Relaxed structures: Ba2HfSTe2Se

Biaxial strain was applied to Ba2HfSTe2Se in the (010) plane. Positive strain is tensile. Indices refer to the conventional cell of the ordered crystal (Immm). The atoms and the rest of the lattice relaxed, so that the only stress is the imposed one.

Ba2HfSTe2Se (Immm), relaxed in HSE06 (VASP):
{"group": "Immm", "cell": {"a": 4.965, "b": 5.199, "c": 17.523}, "sites": [["Ba", "4i", 0, 0, 0.366], ["Hf", "2a", 0, 0, 0], ["S", "2b", 0, 0.5, 0.5], ["Se", "2d", 0, 0.5, 0], ["Te", "4i", 0, 0, 0.1659]]}

Ba2HfSTe2Se (Immm), relaxed in PBEsol (GPAW):
{"group": "Immm", "cell": {"a": 4.943, "b": 5.161, "c": 17.27}, "sites": [["Ba", "4i", 0, 0, 0.3667], ["Hf", "2a", 0, 0, 0], ["S", "2b", 0, 0.5, 0.5], ["Se", "2d", 0, 0.5, 0], ["Te", "4i", 0, 0, 0.1676]]}

Ba2HfSTe2Se (Immm), -0.8% biaxial strain in the (010) plane, relaxed in HSE06 (VASP):
{"group": "Immm", "cell": {"a": 4.926, "b": 5.219, "c": 17.389}, "sites": [["Ba", "4i", 0, 0, 0.3658], ["Hf", "2a", 0, 0, 0], ["S", "2b", 0, 0.5, 0.5], ["Se", "2d", 0, 0.5, 0], ["Te", "4i", 0, 0, 0.1666]]}

Ba2HfSTe2Se (Immm), -0.8% biaxial strain in the (010) plane, relaxed in PBEsol (GPAW):
{"group": "Immm", "cell": {"a": 4.903, "b": 5.179, "c": 17.132}, "sites": [["Ba", "4i", 0, 0, 0.3667], ["Hf", "2a", 0, 0, 0], ["S", "2b", 0, 0.5, 0.5], ["Se", "2d", 0, 0.5, 0], ["Te", "4i", 0, 0, 0.1682]]}

Ba2HfSTe2Se (Immm), -0.8% biaxial strain in the (010) plane, relaxed in r2SCAN (VASP):
{"group": "Immm", "cell": {"a": 4.94, "b": 5.231, "c": 17.445}, "sites": [["Ba", "4i", 0, 0, 0.3659], ["Hf", "2a", 0, 0, 0], ["S", "2b", 0, 0.5, 0.5], ["Se", "2d", 0, 0.5, 0], ["Te", "4i", 0, 0, 0.1668]]}

Ba2HfSTe2Se (Immm), +0.8% biaxial strain in the (010) plane, relaxed in HSE06 (VASP):
{"group": "Immm", "cell": {"a": 5.005, "b": 5.179, "c": 17.67}, "sites": [["Ba", "4i", 0, 0, 0.3662], ["Hf", "2a", 0, 0, 0], ["S", "2b", 0, 0.5, 0.5], ["Se", "2d", 0, 0.5, 0], ["Te", "4i", 0, 0, 0.1651]]}

Ba2HfSTe2Se (Immm), +0.8% biaxial strain in the (010) plane, relaxed in PBEsol (GPAW):
{"group": "Immm", "cell": {"a": 4.982, "b": 5.142, "c": 17.408}, "sites": [["Ba", "4i", 0, 0, 0.3668], ["Hf", "2a", 0, 0, 0], ["S", "2b", 0, 0.5, 0.5], ["Se", "2d", 0, 0.5, 0], ["Te", "4i", 0, 0, 0.1669]]}

Ba2HfSTe2Se (Immm), +0.8% biaxial strain in the (010) plane, relaxed in r2SCAN (VASP):
{"group": "Immm", "cell": {"a": 5.02, "b": 5.19, "c": 17.726}, "sites": [["Ba", "4i", 0, 0, 0.3662], ["Hf", "2a", 0, 0, 0], ["S", "2b", 0, 0.5, 0.5], ["Se", "2d", 0, 0.5, 0], ["Te", "4i", 0, 0, 0.1654]]}

Ba2HfSTe2Se (Immm), +1.6% biaxial strain in the (010) plane, relaxed in HSE06 (VASP):
{"group": "Immm", "cell": {"a": 5.045, "b": 5.16, "c": 17.81}, "sites": [["Ba", "4i", 0, 0, 0.3666], ["Hf", "2a", 0, 0, 0], ["S", "2b", 0, 0.5, 0.5], ["Se", "2d", 0, 0.5, 0], ["Te", "4i", 0, 0, 0.1643]]}

Ba2HfSTe2Se (Immm), +1.6% biaxial strain in the (010) plane, relaxed in PBEsol (GPAW):
{"group": "Immm", "cell": {"a": 5.022, "b": 5.125, "c": 17.546}, "sites": [["Ba", "4i", 0, 0, 0.3669], ["Hf", "2a", 0, 0, 0], ["S", "2b", 0, 0.5, 0.5], ["Se", "2d", 0, 0.5, 0], ["Te", "4i", 0, 0, 0.1661]]}

Ba2HfSTe2Se (Immm), +1.6% biaxial strain in the (010) plane, relaxed in r2SCAN (VASP):
{"group": "Immm", "cell": {"a": 5.06, "b": 5.171, "c": 17.867}, "sites": [["Ba", "4i", 0, 0, 0.3665], ["Hf", "2a", 0, 0, 0], ["S", "2b", 0, 0.5, 0.5], ["Se", "2d", 0, 0.5, 0], ["Te", "4i", 0, 0, 0.1646]]}

Ba2HfSTe2Se (Immm), +1.6% biaxial strain in the (010) plane, other dimensions held, relaxed in HSE06 (VASP):
{"group": "Immm", "cell": {"a": 5.045, "b": 5.2, "c": 17.81}, "sites": [["Ba", "4i", 0, 0, 0.3667], ["Hf", "2a", 0, 0, 0], ["S", "2b", 0, 0.5, 0.5], ["Se", "2d", 0, 0.5, 0], ["Te", "4i", 0, 0, 0.1642]]}

Ba2HfSTe2Se (Immm), +1.6% biaxial strain in the (010) plane, other dimensions held, relaxed in PBEsol (GPAW):
{"group": "Immm", "cell": {"a": 5.022, "b": 5.161, "c": 17.546}, "sites": [["Ba", "4i", 0, 0, 0.367], ["Hf", "2a", 0, 0, 0], ["S", "2b", 0, 0.5, 0.5], ["Se", "2d", 0, 0.5, 0], ["Te", "4i", 0, 0, 0.166]]}

Ba2HfSTe2Se (Immm), +1.6% biaxial strain in the (010) plane, other dimensions held, relaxed in r2SCAN (VASP):
{"group": "Immm", "cell": {"a": 5.06, "b": 5.21, "c": 17.867}, "sites": [["Ba", "4i", 0, 0, 0.3666], ["Hf", "2a", 0, 0, 0], ["S", "2b", 0, 0.5, 0.5], ["Se", "2d", 0, 0.5, 0], ["Te", "4i", 0, 0, 0.1645]]}
